Trigonal Sn2Si6CGe7 from first principles

The starting structure is that of SiGe (P6_3mc), with 1/8 of the Ge replaced by C and 1/4 of the Si replaced by Sn in one ordered arrangement.

The geometry is from PBEsol (our DFT code, 420 eV cutoff) under symmetry constraints. Values from the machine-learned potential PET-OMat-S follow a separate relaxation.

Computing times, on virtual CPUs of a shared Intel Xeon (Granite Rapids) server
Method | k-points | One run
PBEsol (our DFT code) | 9×9×1 | 1.8 min on 1 CPU
r2SCAN (VASP) | 9×9×1 | not given
PET-OMat-S | n/a | under 1 s on 1 CPU
One run is the wall time to compute the 16-atom cell from scratch, at fixed geometry with those k-points, plus any analysis of its bands, orbitals and charges, which differs between methods.

A machine-learned potential finds that this structure, once disturbed, distorts and gains at least 54 meV per atom. The density of states is a broadened average over interpolated bands, and can be 20% or more from the value at the Fermi level itself. The formation energy's elemental references include diamond-cubic C.

The crystal is trigonal (P3m1). Its primitive cell in extended XYZ format, in Å:
16
Lattice="3.8929 0 0 -1.9465 3.3714 0 0 0 26.0533" pbc="T T T"
C 0 2.248 19.54
Si 1.946 1.124 5.638
Si 0 2.248 2.414
Si 0 2.248 8.868
Si 1.946 1.124 19.092
Si 0 2.248 15.879
Si 0 2.248 21.449
Ge 1.946 1.124 3.228
Ge 0 2.248 0.036
Ge 1.946 1.124 9.673
Ge 0 2.248 6.453
Ge 1.946 1.124 16.68
Ge 0 2.248 13.493
Ge 1.946 1.124 22.273
Sn 1.946 1.124 12.302
Sn 1.946 1.124 24.894

At 0 K, PET-OMat-S finds it unstable, with imaginary vibration in a supercell of 64 atoms (down to 150i cm⁻¹). In PBEsol it is unstable against its elements.

Formation energy (eV/atom): PBEsol gives 0.235, PET-OMat-S gives 0.243
Volume per atom (Å³): PBEsol gives 21.37, PET-OMat-S gives 22.17
Bulk modulus (GPa): PET-OMat-S gives 67
Density of states within 0.4 eV of E_F (states/eV per atom): PBEsol gives 0.14

It has no band gap in PBEsol.